Tetragonal MoTi3C4 from first principles

This crystal was built from WTi3C4 (I4/mmm) by replacing W by Mo.

r2SCAN: meta-GGA DFT (our DFT code), gave the structure
PBEsol: plane-wave DFT (our DFT code), relaxed for itself

Computing times, on virtual CPUs of a shared AMD EPYC server
Method | k-points | One run
r2SCAN (our DFT code) | 12×12×12 | 46 s on 1 CPU
PBEsol (our DFT code) | 12×12×12 | 30 s on 1 CPU
mBEEF (VASP) | 12×12×12 | not given
r2SCAN+SOC (our DFT code) | 12×12×12 | 84 s on 2 CPUs
One run is the wall time to compute the 8-atom cell from scratch, at fixed geometry with those k-points, plus any analysis of its bands, orbitals and charges, which differs between methods.

The formation energy's elemental references include diamond-cubic C. The resistivity is only the part that phonons cause in a perfect, ordered crystal, by the Boltzmann equation with harmonic phonons and no thermal expansion. In tests, half of 74 compounds measured 1.1 to 2 times r2SCAN's value, or 1.2 to 2.1 times PBEsol's, in part from their defects. A quarter measured more, carbides often several times as much, and a few about a third less than was computed. The mean over directions is the inverse of the mean conductivity, and is near a polycrystal's value.

The crystal is tetragonal (I4/mmm). Its primitive cell in JSON:
{"lattice_angstrom": [[-2.1593, 2.1593, 4.3361], [2.1593, -2.1593, 4.3361], [2.1593, 2.1593, -4.3361]], "species": ["C", "C", "C", "C", "Ti", "Ti", "Ti", "Mo"], "fractional": [[0.5, 0.0, 0.5], [0.0, 0.5, 0.5], [0.2469, 0.2469, 0.0], [0.7531, 0.7531, 0.0], [0.0, 0.0, 0.0], [0.75, 0.25, 0.5], [0.25, 0.75, 0.5], [0.5, 0.5, 0.0]]}

At 0 K, r2SCAN finds an imaginary vibration in a supercell of 512 atoms, which may only come from too few k-points, though PBEsol finds no imaginary vibration in a supercell of 512 atoms.

Property | Method and value
Formation energy (eV/atom) | r2SCAN gives −0.837, PBEsol gives −0.759
Volume per atom (Å³) | r2SCAN gives 10.11, PBEsol gives 9.89
Resistivity from phonons at 300 K (mean over directions), in μΩ cm | PBEsol gives 29.7
Bulk modulus (GPa) | PBEsol gives 297

It has no band gap in r2SCAN, and the states at the Fermi level are mainly Ti d and Mo d.